Relaxed structures: Sc2Co2Si

One point defect at a time was put into Sc2Co2Si: Si vacancy; Co vacancy. The perfect cell has 30 atoms. Its lattice was held, and the atoms relaxed.

Sc2Co2Si (P-1), relaxed in r2SCAN:
{"group": "P-1", "cell": {"a": 5.018, "b": 5.05, "c": 7.013, "alpha": 78.57, "beta": 90.0, "gamma": 60.21}, "sites": [["Co", "2i", 0.2261, 0.2671, 0.4972], ["Co", "2i", 0.4931, 0.7331, 0.0029], ["Sc", "2i", 0.0035, 0.7033, 0.1477], ["Sc", "2i", 0.2933, 0.7032, 0.6478], ["Si", "2i", 0.3702, 0.0002, 0.25]]}

Sc2Co2Si (P-1), relaxed in PBEsol:
{"group": "P-1", "cell": {"a": 4.977, "b": 5.018, "c": 6.978, "alpha": 78.4, "beta": 90.0, "gamma": 60.27}, "sites": [["Co", "2i", 0.2266, 0.268, 0.4974], ["Co", "2i", 0.4946, 0.7321, 0.0027], ["Sc", "2i", 0.0028, 0.7038, 0.1476], ["Sc", "2i", 0.2935, 0.7037, 0.6477], ["Si", "2i", 0.3653, 0.0002, 0.25]]}

A neutral Si vacancy in Sc2Co2Si (P-1), 30-atom cell, relaxed in r2SCAN:
29
Lattice="2.7743 -2.509 6.8303 -1.6078 5.018 6.8258 -4.3821 -7.527 -0.0045" pbc="T T T"
Sc -1.896 -5.728 2.326
Sc -1.895 -0.719 2.411
Co -4.022 -4.353 3.405
Co -1.925 -3.255 3.385
Co 0.362 -1.786 3.469
Sc 0.246 0.694 4.379
Si -1.204 -1.902 5.128
Si -1.205 3.138 5.109
Sc -2.674 -4.305 5.836
Sc 1.668 -1.835 5.813
Sc -2.641 0.691 5.851
Co -2.789 -6.874 6.72
Co 1.602 -4.342 6.805
Co -2.767 -1.804 6.799
Co -0.402 1.811 6.826
Co -0.484 -3.252 6.87
Sc -0.538 -5.74 7.845
Sc -4.924 -3.185 7.854
Sc -0.525 -0.711 7.875
Si -2.014 -8.157 8.49
Si -1.964 1.894 8.537
Si -2.043 -3.12 8.568
Sc -3.457 -5.681 9.217
Co 0.784 -0.703 10.217
Co -3.476 -3.077 10.419
Co -1.261 -1.872 10.373
Sc -1.333 0.694 11.21
Sc -1.317 -4.346 11.279
Co -2.16 -3.1 13.469

A neutral Si vacancy in Sc2Co2Si (P-1), 30-atom cell, relaxed in PBEsol:
29
Lattice="2.7465 -2.4885 6.7863 -1.6107 4.977 6.7894 -4.3571 -7.4655 0.0032" pbc="T T T"
Sc -1.882 -5.687 2.334
Sc -1.882 -0.714 2.401
Co -4.001 -4.317 3.387
Co -1.93 -3.219 3.372
Co 0.366 -1.777 3.446
Sc 0.232 0.699 4.355
Si -1.208 -1.857 5.103
Si -1.205 3.138 5.082
Sc -2.669 -4.269 5.807
Sc 1.654 -1.816 5.79
Sc -2.634 0.694 5.822
Co -2.765 -6.814 6.666
Co 1.578 -4.307 6.766
Co -0.486 -3.215 6.833
Co -2.779 -1.794 6.771
Co -0.411 1.8 6.79
Sc -0.552 -5.698 7.792
Sc -4.91 -3.164 7.819
Sc -0.544 -0.711 7.832
Si -2.016 -8.113 8.437
Si -2.049 -3.117 8.529
Si -1.969 1.853 8.494
Sc -3.453 -5.648 9.161
Co 0.759 -0.693 10.157
Co -1.278 -1.847 10.323
Co -3.506 -3.064 10.363
Sc -1.338 -4.304 11.2
Sc -1.346 0.693 11.153
Co -2.141 -3.08 13.394

A neutral Co vacancy in Sc2Co2Si (P-1), 30-atom cell, relaxed in r2SCAN:
29
Lattice="2.7743 -2.509 6.8303 -1.6078 5.018 6.8258 -4.3821 -7.527 -0.0045" pbc="T T T"
Sc -1.857 -5.747 2.414
Sc -1.858 -0.75 2.396
Co -4.019 -4.321 3.423
Co -1.958 -3.242 3.448
Co 0.36 -1.832 3.522
Sc 0.254 0.723 4.434
Si -1.164 -6.836 5.126
Si -1.279 -1.791 5.096
Si -1.199 3.148 5.094
Sc -2.673 -4.266 5.833
Sc 1.758 -1.795 5.829
Sc -2.684 0.748 5.802
Co -2.767 -6.82 6.785
Co 1.655 -4.317 6.813
Co -2.792 -1.795 6.798
Co -4.816 -0.699 6.836
Co -0.451 1.808 6.844
Sc -4.922 -3.241 7.848
Sc -0.579 -0.734 7.809
Sc -0.519 -5.746 7.854
Si -2.01 -8.188 8.51
Si -2.075 -3.194 8.544
Si -2.004 1.859 8.568
Sc -3.456 -5.749 9.189
Co -1.247 -1.814 10.197
Co 0.8 -0.719 10.18
Co -3.631 -3.19 10.283
Sc -1.361 -4.286 11.203
Sc -1.305 0.724 11.251

A neutral Co vacancy in Sc2Co2Si (P-1), 30-atom cell, relaxed in PBEsol:
29
Lattice="2.7465 -2.4885 6.7863 -1.6107 4.977 6.7894 -4.3571 -7.4655 0.0032" pbc="T T T"
Sc -1.849 -5.703 2.401
Sc -1.847 -0.745 2.391
Co -3.997 -4.292 3.413
Co -1.954 -3.209 3.428
Co 0.355 -1.823 3.485
Sc 0.247 0.721 4.409
Si -1.171 -6.757 5.095
Si -1.266 -1.762 5.079
Si -1.205 3.151 5.074
Sc -2.656 -4.228 5.809
Sc 1.738 -1.774 5.785
Sc -2.677 0.743 5.777
Co -2.773 -6.766 6.756
Co 1.602 -4.274 6.774
Co -2.794 -1.786 6.767
Co -4.804 -0.683 6.805
Co -0.459 1.798 6.805
Sc -0.534 -5.699 7.811
Sc -4.91 -3.218 7.809
Sc -0.584 -0.745 7.755
Si -2.015 -8.143 8.47
Si -2.062 -3.19 8.489
Si -2.012 1.82 8.513
Sc -3.456 -5.705 9.15
Co -1.252 -1.803 10.142
Co 0.775 -0.706 10.131
Co -3.62 -3.165 10.219
Sc -1.368 -4.248 11.145
Sc -1.323 0.717 11.19
